Relaxed structures: ScHfZr2N

In ScHfZr2N, one Sc atom in 6 was replaced by W or Bi. All runs used one cell of 30 atoms, in which the atoms and the lattice relaxed.

W substituting for Sc in ScHfZr2N (P2/m), 1 in 6, relaxed in r2SCAN:
{"group": "C2/m", "cell": {"a": 12.753, "b": 9.095, "c": 9.958, "beta": 106.28}, "sites": [["Hf", "4h", 0, 0.2632, 0.5], ["Hf", "8j", 0.1598, 0.2238, 0.16], ["N", "4e", 0.25, 0.25, 0], ["N", "8j", 0.0823, 0.2504, 0.3322], ["Sc", "2b", 0, 0.5, 0], ["Sc", "4i", 0.1658, 0.5, 0.6653], ["Sc", "4i", 0.1699, 0, 0.6676], ["W", "2a", 0, 0, 0], ["Zr", "4f", 0.25, 0.25, 0.5], ["Zr", "4i", 0.0788, 0, 0.3461], ["Zr", "4i", 0.085, 0.5, 0.3156], ["Zr", "4i", 0.2374, 0.5, 0.0081], ["Zr", "8j", 0.0845, 0.2381, 0.8346]]}

W substituting for Sc in ScHfZr2N (P2/m), 1 in 6, relaxed in PBEsol:
{"group": "C2/m", "cell": {"a": 12.65, "b": 8.941, "c": 9.902, "beta": 106.53}, "sites": [["Hf", "4h", 0, 0.2674, 0.5], ["Hf", "8j", 0.1606, 0.2186, 0.1607], ["N", "4e", 0.25, 0.25, 0], ["N", "8j", 0.0828, 0.2504, 0.332], ["Sc", "2b", 0, 0.5, 0], ["Sc", "4i", 0.1644, 0.5, 0.6646], ["Sc", "4i", 0.1703, 0, 0.6675], ["W", "2a", 0, 0, 0], ["Zr", "4f", 0.25, 0.25, 0.5], ["Zr", "4i", 0.0786, 0, 0.3523], ["Zr", "4i", 0.0853, 0.5, 0.3127], ["Zr", "4i", 0.2335, 0.5, 0.009], ["Zr", "8j", 0.084, 0.2341, 0.8347]]}

W substituting for Sc in ScHfZr2N (P2/m), 1 in 6, relaxed in HSE06:
{"group": "C2/m", "cell": {"a": 12.737, "b": 9.111, "c": 9.97, "beta": 106.76}, "sites": [["Hf", "4h", 0, 0.2586, 0.5], ["Hf", "8j", 0.1596, 0.2288, 0.1598], ["N", "4e", 0.25, 0.25, 0], ["N", "8j", 0.0822, 0.2501, 0.3325], ["Sc", "2b", 0, 0.5, 0], ["Sc", "4i", 0.1662, 0.5, 0.6654], ["Sc", "4i", 0.17, 0, 0.6681], ["W", "2a", 0, 0, 0], ["Zr", "4f", 0.25, 0.25, 0.5], ["Zr", "4i", 0.0798, 0, 0.3404], ["Zr", "4i", 0.0839, 0.5, 0.3183], ["Zr", "4i", 0.2406, 0.5, 0.0057], ["Zr", "8j", 0.0845, 0.2399, 0.8347]]}

Bi substituting for Sc in ScHfZr2N (P2/m), 1 in 6, relaxed in r2SCAN:
{"group": "C2/m", "cell": {"a": 12.792, "b": 9.241, "c": 9.967, "beta": 106.1}, "sites": [["Bi", "2a", 0, 0, 0], ["Hf", "4h", 0, 0.2501, 0.5], ["Hf", "8j", 0.1677, 0.2514, 0.1676], ["N", "4e", 0.25, 0.25, 0], ["N", "8j", 0.0823, 0.2486, 0.3315], ["Sc", "2b", 0, 0.5, 0], ["Sc", "4i", 0.1661, 0.5, 0.6641], ["Sc", "4i", 0.1702, 0, 0.6639], ["Zr", "4f", 0.25, 0.25, 0.5], ["Zr", "4i", 0.0813, 0.5, 0.3311], ["Zr", "4i", 0.0834, 0, 0.3358], ["Zr", "4i", 0.2467, 0.5, 0.999], ["Zr", "8j", 0.0853, 0.25, 0.8323]]}

Bi substituting for Sc in ScHfZr2N (P2/m), 1 in 6, relaxed in PBEsol:
{"group": "C2/m", "cell": {"a": 12.668, "b": 9.118, "c": 9.91, "beta": 106.56}, "sites": [["Bi", "2a", 0, 0, 0], ["Hf", "4h", 0, 0.249, 0.5], ["Hf", "8j", 0.1676, 0.2511, 0.1675], ["N", "4e", 0.25, 0.25, 0], ["N", "8j", 0.0828, 0.2494, 0.3323], ["Sc", "2b", 0, 0.5, 0], ["Sc", "4i", 0.1653, 0.5, 0.6641], ["Sc", "4i", 0.1694, 0, 0.6638], ["Zr", "4f", 0.25, 0.25, 0.5], ["Zr", "4i", 0.0818, 0.5, 0.3323], ["Zr", "4i", 0.0839, 0, 0.3346], ["Zr", "4i", 0.2475, 0.5, 0.9984], ["Zr", "8j", 0.0845, 0.2496, 0.833]]}

Bi substituting for Sc in ScHfZr2N (P2/m), 1 in 6, relaxed in HSE06 (doubtful: the cells may differ in a second way, such as a distortion that only some of them made, so their differences needn't come from the stated change):
{"group": "C2/m", "cell": {"a": 12.795, "b": 9.195, "c": 9.984, "beta": 106.42}, "sites": [["Bi", "2a", 0, 0, 0], ["Hf", "4h", 0, 0.241, 0.5], ["Hf", "8j", 0.1707, 0.2608, 0.1696], ["N", "4e", 0.25, 0.25, 0], ["N", "8j", 0.0829, 0.2488, 0.3314], ["Sc", "2b", 0, 0.5, 0], ["Sc", "4i", 0.1643, 0.5, 0.665], ["Sc", "4i", 0.1684, 0, 0.6627], ["Zr", "4f", 0.25, 0.25, 0.5], ["Zr", "4i", 0.0793, 0.5, 0.3369], ["Zr", "4i", 0.0898, 0, 0.3302], ["Zr", "4i", 0.2494, 0.5, 0.9908], ["Zr", "8j", 0.0829, 0.2498, 0.8356]]}
